Relaxed structures: Cs6CuAgO2

Biaxial strain was applied to Cs6CuAgO2 in the (0001) plane. Positive strain is tensile. The atoms and the rest of the lattice relaxed, so that the only stress is the imposed one.

Cs6CuAgO2 (P-6m2), -0.5% biaxial strain in the (0001) plane, relaxed in r2SCAN (VASP):
{"group": "P-6m2", "cell": {"a": 8.001, "c": 7.187}, "sites": [["Ag", "1d", "1/3", "2/3", 0.5], ["Cs", "3j", 0.1572, 0.3144, 0], ["Cs", "3k", 0.3146, 0.1573, 0.5], ["Cu", "1e", "2/3", "1/3", 0], ["O", "2g", 0, 0, 0.2501]]}

Cs6CuAgO2 (P-6m2), -0.5% biaxial strain in the (0001) plane, relaxed in PBEsol (VASP):
{"group": "P-6m2", "cell": {"a": 7.837, "c": 7.064}, "sites": [["Ag", "1d", "1/3", "2/3", 0.5], ["Cs", "3j", 0.1585, 0.3169, 0], ["Cs", "3k", 0.3171, 0.1586, 0.5], ["Cu", "1e", "2/3", "1/3", 0], ["O", "2g", 0, 0, 0.2501]]}

Cs6CuAgO2 (P-6m2), -1% biaxial strain in the (0001) plane, relaxed in r2SCAN (VASP):
{"group": "P-6m2", "cell": {"a": 7.961, "c": 7.193}, "sites": [["Ag", "1d", "1/3", "2/3", 0.5], ["Cs", "3j", 0.1577, 0.3155, 0], ["Cs", "3k", 0.3157, 0.1578, 0.5], ["Cu", "1e", "2/3", "1/3", 0], ["O", "2g", 0, 0, 0.2501]]}

Cs6CuAgO2 (P-6m2), -1% biaxial strain in the (0001) plane, relaxed in PBEsol (VASP):
{"group": "P-6m2", "cell": {"a": 7.798, "c": 7.07}, "sites": [["Ag", "1d", "1/3", "2/3", 0.5], ["Cs", "3j", 0.159, 0.318, 0], ["Cs", "3k", 0.3182, 0.1591, 0.5], ["Cu", "1e", "2/3", "1/3", 0], ["O", "2g", 0, 0, 0.2501]]}

Cs6CuAgO2 (P-6m2), -1.5% biaxial strain in the (0001) plane, relaxed in r2SCAN (VASP):
{"group": "P-6m2", "cell": {"a": 7.921, "c": 7.2}, "sites": [["Ag", "1d", "1/3", "2/3", 0.5], ["Cs", "3j", 0.1583, 0.3166, 0], ["Cs", "3k", 0.3167, 0.1584, 0.5], ["Cu", "1e", "2/3", "1/3", 0], ["O", "2g", 0, 0, 0.2501]]}

Cs6CuAgO2 (P-6m2), -1.5% biaxial strain in the (0001) plane, relaxed in PBEsol (VASP):
{"group": "P-6m2", "cell": {"a": 7.758, "c": 7.078}, "sites": [["Ag", "1d", "1/3", "2/3", 0.5], ["Cs", "3j", 0.1595, 0.319, 0], ["Cs", "3k", 0.3192, 0.1596, 0.5], ["Cu", "1e", "2/3", "1/3", 0], ["O", "2g", 0, 0, 0.2501]]}

Cs6CuAgO2 (P-6m2), -1.5% biaxial strain in the (0001) plane, other dimensions held, relaxed in r2SCAN (VASP):
{"group": "P-6m2", "cell": {"a": 7.921, "c": 7.182}, "sites": [["Ag", "1d", "1/3", "2/3", 0.5], ["Cs", "3j", 0.1584, 0.3168, 0], ["Cs", "3k", 0.3169, 0.1585, 0.5], ["Cu", "1e", "2/3", "1/3", 0], ["O", "2g", 0, 0, 0.2501]]}

Cs6CuAgO2 (P-6m2), -1.5% biaxial strain in the (0001) plane, other dimensions held, relaxed in PBEsol (VASP):
{"group": "P-6m2", "cell": {"a": 7.758, "c": 7.059}, "sites": [["Ag", "1d", "1/3", "2/3", 0.5], ["Cs", "3j", 0.1596, 0.3192, 0], ["Cs", "3k", 0.3194, 0.1597, 0.5], ["Cu", "1e", "2/3", "1/3", 0], ["O", "2g", 0, 0, 0.2501]]}
